Co3PdNi6 (P21/m)

The starting structure is a calculated one from the Alexandria database (agm006010875).

The DFT code relaxed the cell in PBEsol, with the DFT code's soft PAW datasets, plane waves to 420 eV, Gaussian smearing of 0.1 eV. That geometry also served for the hybrid HSE06. A copy was also relaxed with the machine-learned potential MACE-MPA-0 and r2SCAN.

Computing times, on virtual CPUs of a shared AMD EPYC server
Method | k-points | One run
PBEsol | 4×9×4 | 3.1 min on 2 CPUs
r2SCAN | 4×9×4 | 1.7 min on 4 CPUs
HSE06 | 4×9×4 | 8.7 min on 16 CPUs
HISS | 4×9×4 | 8.1 min on 16 CPUs
MACE-MPA-0 | n/a | under 1 s on 1 CPU
One run is the wall time to compute the 20-atom cell from scratch, at fixed geometry with those k-points, plus any analysis of its bands, orbitals and charges, which differs between methods.

HSE06 tends to make a metal's bands too wide and its moments too large, so a GGA is often nearer to measurement. The density of states is a broadened average over interpolated bands, and can be 20% or more from the value at the Fermi level itself. The spins were started parallel, and another order may lie lower.

Monoclinic, P21/m (No. 11), with a = 7.860 Å, b = 3.496 Å, c = 7.904 Å, β = 90.3°
Co 2e (0.001, 3/4, 0.252), 2e (0.601, 1/4, 0.551), 2e (0.198, 1/4, 0.348)
Ni 2e (0.098, 3/4, 0.546), 2e (0.810, 1/4, 0.159), 2e (0.291, 3/4, 0.159), 2e (0.498, 1/4, 0.263), 2e (0.296, 1/4, 0.638), 2e (0.093, 1/4, 0.053)
Pd 2e (0.609, 3/4, 0.056)

Property | PBEsol | HSE06 | MACE-MPA-0 | r2SCAN
Formation energy (eV/atom) | 0.013 | n/a | 0.014 | 0.008
Spin moment per atom (μB) | 0.92 | 1.10 | n/a | 1.02
Volume per atom (Å³) | 10.86 | n/a | 11.46 | 11.06
Bulk modulus (GPa) | 229 | n/a | 209 | 216
Density of states within 0.4 eV of E_F (states/eV per atom) | 1.21 | 0.35 | n/a | 0.98
Shear modulus (GPa) | 106 | n/a | 98 | 88
Debye temperature from elasticity (K) | 497 | n/a | 481 | 455

It has no band gap in PBEsol, and the states at the Fermi level are mainly Ni d and Co d. It has none in HSE06 or HISS either.

At 0 K, PBEsol finds no imaginary vibration at the zone centre.